Relaxed structures: K2TlSbCl6

One point defect at a time was put into K2TlSbCl6: Cl vacancy (site 1 of 2); K vacancy (site 2 of 2). The perfect cell has 30 atoms. Its lattice was held, and the atoms relaxed.

K2TlSbCl6 (R3), relaxed in r2SCAN (our DFT code):
{"group": "R3", "cell": {"a": 7.729, "c": 19.516}, "sites": [["Cl", "9b", 0.009, 0.3898, 0.4371], ["Cl", "9b", 0.078, 0.6872, 0.2824], ["K", "3a", 0, 0, 0.4865], ["K", "3a", 0, 0, 0.9983], ["Sb", "3a", 0, 0, 0.6987], ["Tl", "3a", 0, 0, 0.206]]}

K2TlSbCl6 (R3), relaxed in r2SCAN+D3(BJ)-ATM (our DFT code):
{"group": "R3", "cell": {"a": 7.721, "c": 19.109}, "sites": [["Cl", "9b", 0.0178, 0.7436, 0.385], ["Cl", "9b", 0.0555, 0.3408, 0.8951], ["K", "3a", 0, 0, 0.003], ["K", "3a", 0, 0, 0.5159], ["Sb", "3a", 0, 0, 0.3006], ["Tl", "3a", 0, 0, 0.7921]]}

K2TlSbCl6 (R3), relaxed in BLYP (SIESTA):
{"group": "R3", "cell": {"a": 7.902, "c": 20.35}, "sites": [["Cl", "9b", 0.0145, 0.3905, 0.4362], ["Cl", "9b", 0.0692, 0.6804, 0.2809], ["K", "3a", 0, 0, 0.0003], ["K", "3a", 0, 0, 0.4884], ["Sb", "3a", 0, 0, 0.6987], ["Tl", "3a", 0, 0, 0.2092]]}

A neutral Cl vacancy (site 1 of 2) in K2TlSbCl6 (R3), 30-atom cell, spin-polarized, relaxed in r2SCAN (our DFT code):
29
Lattice="-7.7289 0 0 3.8644 6.6934 0 0 0 -19.5162" pbc="T T T"
Cl 1.167 2.779 -18.486
Cl -2.051 4.36 -18.494
Cl 0.985 6.446 -18.498
Tl -3.795 2.268 -16.951
K 0.041 4.598 -16.028
Cl -1.387 2.053 -14.889
Cl -4.74 4.786 -14.854
Cl -5.357 0.386 -14.849
Sb 0.023 0.155 -13.445
K -3.842 2.4 -12.917
Cl -2.031 0.113 -11.832
Cl -2.818 5.123 -11.808
Cl 1.05 1.956 -11.699
Tl 0.063 4.533 -10.55
K -0.101 0.13 -9.173
Cl -1.631 2.837 -8.607
Cl 2.315 4.105 -8.544
Sb -3.983 1.993 -7.586
Cl -6.281 1.215 -6.517
K -0.008 4.028 -6.149
Cl -2.763 0.288 -6.001
Cl -2.953 4.063 -5.25
Tl -3.884 6.486 -4.155
K -3.72 2.075 -3.104
Cl 2.306 4.626 -2.062
Cl -1.407 6.253 -2.132
Cl -0.79 2.414 -2.002
Sb 0.033 4.471 -0.611
K -7.682 0.007 -0.072

A neutral Cl vacancy (site 1 of 2) in K2TlSbCl6 (R3), 30-atom cell, spin-polarized, relaxed in PBEsol (our DFT code):
29
Lattice="-7.6149 0 0 3.8075 6.5947 0 0 0 -19.57" pbc="T T T"
Cl 0.923 6.374 -18.569
Cl 1.205 2.738 -18.528
Cl -2.04 4.255 -18.547
Tl -3.755 2.251 -16.984
K 0.041 4.524 -16.102
Cl -5.293 0.415 -14.911
Cl -1.365 1.979 -14.948
Cl -4.63 4.677 -14.934
Sb 0.03 0.151 -13.511
K -3.774 2.369 -12.947
Cl -2.024 0.058 -11.881
Cl 0.991 1.978 -11.793
Cl -2.701 5.051 -11.848
Tl 0.063 4.481 -10.537
K -0.085 0.136 -9.258
Cl -1.612 2.8 -8.622
Cl 2.296 4.024 -8.559
Sb -3.913 1.984 -7.518
Cl -6.231 1.188 -6.529
K -0.032 3.988 -6.199
Cl -2.71 0.283 -5.899
Cl -2.965 3.972 -5.286
Tl -3.829 6.405 -4.169
K -3.654 2.06 -3.068
Cl 2.271 4.624 -2.062
Cl -1.395 6.138 -2.119
Cl -0.732 2.339 -2.034
Sb 0.035 4.411 -0.618
K -7.57 0.013 -0.051

A neutral Cl vacancy (site 1 of 2) in K2TlSbCl6 (R3), 30-atom cell, spin-polarized, relaxed in r2SCAN+D3(BJ)-ATM (our DFT code):
29
Lattice="-7.7205 0 0 3.8603 6.6862 0 0 0 -19.1087" pbc="T T T"
Cl 1.162 2.725 -18.218
Cl -2.146 4.324 -18.118
Cl 0.96 6.42 -18.07
Tl -3.802 2.169 -16.522
K 0.013 4.437 -15.766
Cl -1.341 2.001 -14.469
Cl -5.352 0.049 -14.356
Cl -5.029 4.657 -14.191
Sb -3.825 6.662 -12.891
K -3.813 2.185 -12.661
Cl -3.005 4.852 -11.352
Cl -1.926 0.273 -11.195
Cl -6.364 1.503 -11.128
Tl 0.179 4.31 -10.972
Cl -1.541 3.066 -8.564
K -0.078 0.16 -8.49
Cl 2.253 4.124 -8.529
Sb -3.867 2.22 -7.627
Cl -2.466 0.462 -6.109
Cl -5.988 1.54 -6.06
K 0.079 4.267 -6.061
Cl -2.937 4.382 -5.392
Tl 3.817 6.66 -4.05
K -3.886 2.157 -3.487
Cl 2.118 4.628 -2.245
Cl -1.408 6.334 -2.117
Cl -1.025 2.503 -2.026
Sb -0.06 4.472 -0.664
K 3.815 6.68 -0.144

A neutral Cl vacancy (site 1 of 2) in K2TlSbCl6 (R3), 30-atom cell, spin-polarized, relaxed in BLYP (SIESTA):
29
Lattice="-7.9018 0 0 3.9509 6.8431 0 0 0 -20.3503" pbc="T T T"
Cl -2.11 4.499 -19.257
Cl 1.053 6.564 -19.282
Cl 1.206 2.802 -19.207
Tl -3.883 2.336 -17.759
K 0.039 4.687 -16.724
Cl -5.513 0.376 -15.523
Cl -1.358 2.07 -15.52
Cl -4.855 4.845 -15.545
Sb 0.032 0.124 -14.068
K -3.913 2.434 -13.54
Cl -2.126 0.11 -12.363
Cl -6.768 1.942 -12.26
Cl -2.871 5.161 -12.327
Tl 0.064 4.58 -11.09
K -0.152 0.151 -9.678
Cl -1.727 2.904 -8.98
Cl 2.338 4.269 -8.882
Sb -4.104 2.135 -7.767
Cl -6.572 1.244 -6.928
K -0.051 4.156 -6.529
Cl -2.948 0.292 -6.1
Cl -2.929 4.097 -5.349
Tl -3.962 6.66 -4.408
K -3.753 2.193 -3.081
Cl -0.744 2.418 -2.081
Cl 2.385 4.785 -2.087
Cl -1.353 6.44 -2.118
Sb 0.064 4.584 -0.626
K -7.82 0.034 -0.036

A neutral K vacancy (site 2 of 2) in K2TlSbCl6 (R3), 30-atom cell, spin-polarized, relaxed in r2SCAN (our DFT code):
29
Lattice="-7.7289 0 0 3.8644 6.6934 0 0 0 -19.5162" pbc="T T T"
K 0 0 -19.386
Cl 1.118 2.775 -18.482
Cl -2.02 4.337 -18.482
Cl 0.902 6.274 -18.482
Tl -3.864 2.231 -17.066
K 0 4.462 -15.788
Cl -5.497 0.414 -15.164
Cl -1.474 1.726 -15.164
Cl -4.622 4.553 -15.164
Sb 0 0 -13.671
K -3.864 2.231 -12.991
Cl 0.773 2.051 -12.231
Cl -2.475 4.998 -12.231
Cl 1.702 6.338 -12.231
Tl 0 4.462 -10.558
Cl -4.574 0.259 -8.454
Cl -1.802 2.602 -8.454
Cl -5.217 3.832 -8.454
Sb -3.864 2.231 -7.097
K 0 4.462 -6.453
Cl -2.664 0.559 -5.477
Cl -5.913 2.028 -5.477
Cl -3.016 4.107 -5.477
Tl 0 0 -3.927
K -3.864 2.231 -2.934
Cl -0.895 2.254 -1.973
Cl 2.36 4.791 -1.973
Cl -1.465 6.341 -1.973
Sb 0 4.462 -0.563

A neutral K vacancy (site 2 of 2) in K2TlSbCl6 (R3), 30-atom cell, spin-polarized, relaxed in PBEsol (our DFT code):
29
Lattice="-7.6149 0 0 3.8075 6.5947 0 0 0 -19.57" pbc="T T T"
K 0 0 -19.485
Cl 1.165 2.723 -18.539
Cl -2.032 4.224 -18.539
Cl 0.867 6.242 -18.539
Tl -3.807 2.198 -17.043
K 0 4.396 -15.895
Cl -5.434 0.42 -15.149
Cl -1.454 1.679 -15.149
Cl -4.534 4.496 -15.149
Sb 0 0 -13.652
K -3.807 2.198 -12.955
Cl 0.732 2.057 -12.226
Cl -2.392 4.932 -12.226
Cl 1.66 6.2 -12.226
Tl 0 4.396 -10.52
Cl -4.353 0.16 -8.53
Cl -1.77 2.745 -8.53
Cl -5.3 3.69 -8.53
Sb -3.807 2.198 -7.161
K 0 4.396 -6.416
Cl -2.514 0.595 -5.507
Cl -5.843 1.88 -5.507
Cl -3.066 4.12 -5.507
Tl 0 0 -3.968
K -3.807 2.198 -3.019
Cl -0.834 2.252 -2.014
Cl 2.274 4.746 -2.014
Cl -1.44 6.191 -2.014
Sb 0 4.396 -0.583

A neutral K vacancy (site 2 of 2) in K2TlSbCl6 (R3), 30-atom cell, spin-polarized, relaxed in r2SCAN+D3(BJ)-ATM (our DFT code):
29
Lattice="-7.7205 0 0 3.8603 6.6862 0 0 0 -19.1087" pbc="T T T"
K 0 0 -18.782
Cl 1.025 2.766 -17.923
Cl -1.978 4.415 -17.923
Cl 0.952 6.191 -17.923
Tl -3.86 2.229 -16.964
Cl -5.647 0.451 -15.06
Cl -1.427 1.57 -15.06
Cl -4.506 4.665 -15.06
K 0 4.457 -14.853
Sb 0 0 -13.565
K -3.86 2.229 -12.828
Cl 0.778 2.304 -12.279
Cl -2.254 4.861 -12.279
Cl 1.476 6.208 -12.279
Tl 0 4.457 -10.366
Cl -4.613 0.283 -8.296
Cl -1.799 2.55 -8.296
Cl -5.169 3.853 -8.296
Sb -3.86 2.229 -6.933
K 0 4.457 -6.343
Cl -2.671 0.539 -5.328
Cl -5.918 2.044 -5.328
Cl -2.991 4.104 -5.328
Tl 0 0 -3.722
K -3.86 2.229 -2.836
Cl -0.969 2.207 -1.775
Cl 2.433 4.744 -1.775
Cl -1.464 6.422 -1.775
Sb 0 4.457 -0.424

A neutral K vacancy (site 2 of 2) in K2TlSbCl6 (R3), 30-atom cell, spin-polarized, relaxed in BLYP (SIESTA):
29
Lattice="-7.9018 0 0 3.9509 6.8431 0 0 0 -20.3503" pbc="T T T"
K 0 0 -20.313
Cl 1.178 2.777 -19.292
Cl -2.135 4.434 -19.292
Cl 0.957 6.475 -19.292
Tl -3.951 2.281 -17.779
K 0 4.562 -16.636
Cl -5.605 0.347 -15.74
Cl -1.449 1.815 -15.74
Cl -4.798 4.68 -15.74
Sb 0 0 -14.2
K -3.951 2.281 -13.567
Cl 0.892 2.042 -12.676
Cl -2.628 5.05 -12.676
Cl 1.737 6.594 -12.676
Tl 0 4.562 -11.018
Cl -4.759 0.222 -8.8
Cl -1.764 2.61 -8.8
Cl -5.33 4.011 -8.8
Sb -3.951 2.281 -7.418
K 0 4.562 -6.739
Cl -2.785 0.494 -5.647
Cl -6.081 2.165 -5.647
Cl -2.986 4.184 -5.647
Tl 0 0 -4.277
K -3.951 2.281 -3.078
Cl -0.891 2.369 -2.096
Cl 2.345 4.887 -2.096
Cl -1.454 6.43 -2.096
Sb 0 4.562 -0.641
